Relaxed structures: MgCdSSe

One point defect at a time was put into MgCdSSe: Cd vacancy (site 1 of 3); H interstitial. The perfect cell has 48 atoms. Its lattice was held, and the atoms relaxed.

MgCdSSe (P3m1), relaxed in r2SCAN:
{"group": "P3m1", "cell": {"a": 4.188, "c": 20.394}, "sites": [["Cd", "1a", 0, 0, 0.4962], ["Cd", "1c", "2/3", "1/3", 0.3308], ["Cd", "1c", "2/3", "1/3", 0.6607], ["Mg", "1a", 0, 0, 0.1728], ["Mg", "1a", 0, 0, 0.8366], ["Mg", "1c", "2/3", "1/3", 0.0046], ["S", "1a", 0, 0, 0.3709], ["S", "1c", "2/3", "1/3", 0.2056], ["S", "1c", "2/3", "1/3", 0.5359], ["Se", "1a", 0, 0, 0.0462], ["Se", "1a", 0, 0, 0.71], ["Se", "1c", "2/3", "1/3", 0.878]]}

MgCdSSe (P3m1), relaxed in PBEsol:
{"group": "P3m1", "cell": {"a": 4.166, "c": 20.263}, "sites": [["Cd", "1a", 0, 0, 0.4961], ["Cd", "1b", "1/3", "2/3", 0.3317], ["Cd", "1b", "1/3", "2/3", 0.6595], ["Mg", "1a", 0, 0, 0.1743], ["Mg", "1a", 0, 0, 0.8356], ["Mg", "1b", "1/3", "2/3", 0.0049], ["S", "1a", 0, 0, 0.3711], ["S", "1b", "1/3", "2/3", 0.2069], ["S", "1b", "1/3", "2/3", 0.535], ["Se", "1a", 0, 0, 0.0472], ["Se", "1a", 0, 0, 0.7083], ["Se", "1b", "1/3", "2/3", 0.8778]]}

A neutral Cd vacancy (site 1 of 3) in MgCdSSe (P3m1), 48-atom cell, relaxed in r2SCAN:
{"group": "P3m1", "cell": {"a": 8.375, "c": 20.394}, "sites": [["Cd", "1a", 0, 0, 0.6685], ["Cd", "1c", "2/3", "1/3", 0.5008], ["Cd", "3d", 0.0082, 0.5041, 0.3389], ["Cd", "3d", 0.1602, 0.3203, 0.5017], ["Cd", "3d", 0.5001, 0.0003, 0.6677], ["Mg", "1a", 0, 0, 0.9955], ["Mg", "1c", "2/3", "1/3", 0.1639], ["Mg", "1c", "2/3", "1/3", 0.8272], ["Mg", "3d", 0.0005, 0.5003, 0.9964], ["Mg", "3d", 0.1658, 0.3317, 0.1666], ["Mg", "3d", 0.1668, 0.3337, 0.8267], ["S", "1a", 0, 0, 0.4566], ["S", "1a", 0, 0, 0.7943], ["S", "1c", "2/3", "1/3", 0.6271], ["S", "3d", 0.0026, 0.5013, 0.4635], ["S", "3d", 0.1665, 0.333, 0.6281], ["S", "3d", 0.5002, 0.0003, 0.7937], ["Se", "1a", 0, 0, 0.1222], ["Se", "1c", "2/3", "1/3", 0.2915], ["Se", "1c", "2/3", "1/3", 0.9546], ["Se", "3d", 0.0013, 0.5006, 0.1237], ["Se", "3d", 0.1558, 0.3116, 0.2939], ["Se", "3d", 0.1669, 0.3338, 0.9539]]}

A neutral Cd vacancy (site 1 of 3) in MgCdSSe (P3m1), 48-atom cell, relaxed in PBEsol:
{"group": "P3m1", "cell": {"a": 8.332, "c": 20.263}, "sites": [["Cd", "1a", 0, 0, 0.6675], ["Cd", "1c", "2/3", "1/3", 0.5002], ["Cd", "3d", 0.0102, 0.5051, 0.3392], ["Cd", "3d", 0.1597, 0.3194, 0.5013], ["Cd", "3d", 0.5001, 0.0003, 0.6664], ["Mg", "1a", 0, 0, 0.9955], ["Mg", "1c", "2/3", "1/3", 0.1652], ["Mg", "1c", "2/3", "1/3", 0.8257], ["Mg", "3d", 0.0006, 0.5003, 0.9967], ["Mg", "3d", 0.1655, 0.331, 0.1691], ["Mg", "3d", 0.1669, 0.3338, 0.8252], ["S", "1a", 0, 0, 0.4551], ["S", "1a", 0, 0, 0.7928], ["S", "1c", "2/3", "1/3", 0.6263], ["S", "3d", 0.0028, 0.5014, 0.4639], ["S", "3d", 0.1664, 0.3327, 0.6273], ["S", "3d", 0.5002, 0.0004, 0.792], ["Se", "1a", 0, 0, 0.1228], ["Se", "1c", "2/3", "1/3", 0.2935], ["Se", "1c", "2/3", "1/3", 0.9539], ["Se", "3d", 0.0021, 0.5011, 0.1247], ["Se", "3d", 0.1525, 0.305, 0.297], ["Se", "3d", 0.167, 0.334, 0.9531]]}

A neutral H interstitial in MgCdSSe (P3m1), 48-atom cell, spin-polarized, relaxed in r2SCAN:
{"group": "P3m1", "cell": {"a": 8.375, "c": 20.394}, "sites": [["Cd", "1a", 0, 0, 0.319], ["Cd", "1a", 0, 0, 0.6691], ["Cd", "1c", "2/3", "1/3", 0.5065], ["Cd", "3d", 0.1754, 0.3507, 0.5096], ["Cd", "3d", 0.5007, 0.0014, 0.3392], ["Cd", "3d", 0.5011, 0.0023, 0.6737], ["H", "1a", 0, 0, 0.4179], ["Mg", "1a", 0, 0, 0.9967], ["Mg", "1c", "2/3", "1/3", 0.1627], ["Mg", "1c", "2/3", "1/3", 0.8293], ["Mg", "3d", 0.1658, 0.3316, 0.8286], ["Mg", "3d", 0.1688, 0.3377, 0.1601], ["Mg", "3d", 0.5001, 0.0002, 0.9943], ["S", "1a", 0, 0, 0.4904], ["S", "1a", 0, 0, 0.7949], ["S", "1c", "2/3", "1/3", 0.6313], ["S", "3d", 0.1689, 0.3378, 0.6339], ["S", "3d", 0.5003, 0.0005, 0.798], ["S", "3d", 0.5005, 0.001, 0.4642], ["Se", "1a", 0, 0, 0.123], ["Se", "1c", "2/3", "1/3", 0.2897], ["Se", "1c", "2/3", "1/3", 0.9546], ["Se", "3d", 0.166, 0.332, 0.9546], ["Se", "3d", 0.173, 0.3461, 0.286], ["Se", "3d", 0.5013, 0.0025, 0.12]]}

A neutral H interstitial in MgCdSSe (P3m1), 48-atom cell, spin-polarized, relaxed in PBEsol:
{"group": "P3m1", "cell": {"a": 8.332, "c": 20.263}, "sites": [["Cd", "1a", 0, 0, 0.2877], ["Cd", "1a", 0, 0, 0.6712], ["Cd", "1c", "2/3", "1/3", 0.5114], ["Cd", "3d", 0.0012, 0.5006, 0.6724], ["Cd", "3d", 0.1751, 0.3502, 0.5088], ["Cd", "3d", 0.5049, 0.0097, 0.344], ["H", "1a", 0, 0, 0.4123], ["Mg", "1a", 0, 0, 0.9993], ["Mg", "1c", "2/3", "1/3", 0.1626], ["Mg", "1c", "2/3", "1/3", 0.8264], ["Mg", "3d", 0.166, 0.332, 0.828], ["Mg", "3d", 0.1721, 0.3442, 0.1631], ["Mg", "3d", 0.5002, 0.0004, 0.9934], ["S", "1a", 0, 0, 0.4798], ["S", "1a", 0, 0, 0.796], ["S", "1c", "2/3", "1/3", 0.6352], ["S", "3d", 0.0011, 0.5006, 0.7974], ["S", "3d", 0.167, 0.334, 0.6329], ["S", "3d", 0.5023, 0.0047, 0.4671], ["Se", "1a", 0, 0, 0.1288], ["Se", "1c", "2/3", "1/3", 0.2895], ["Se", "1c", "2/3", "1/3", 0.9532], ["Se", "3d", 0.1651, 0.3301, 0.9552], ["Se", "3d", 0.1767, 0.3533, 0.2905], ["Se", "3d", 0.5013, 0.0025, 0.1201]]}
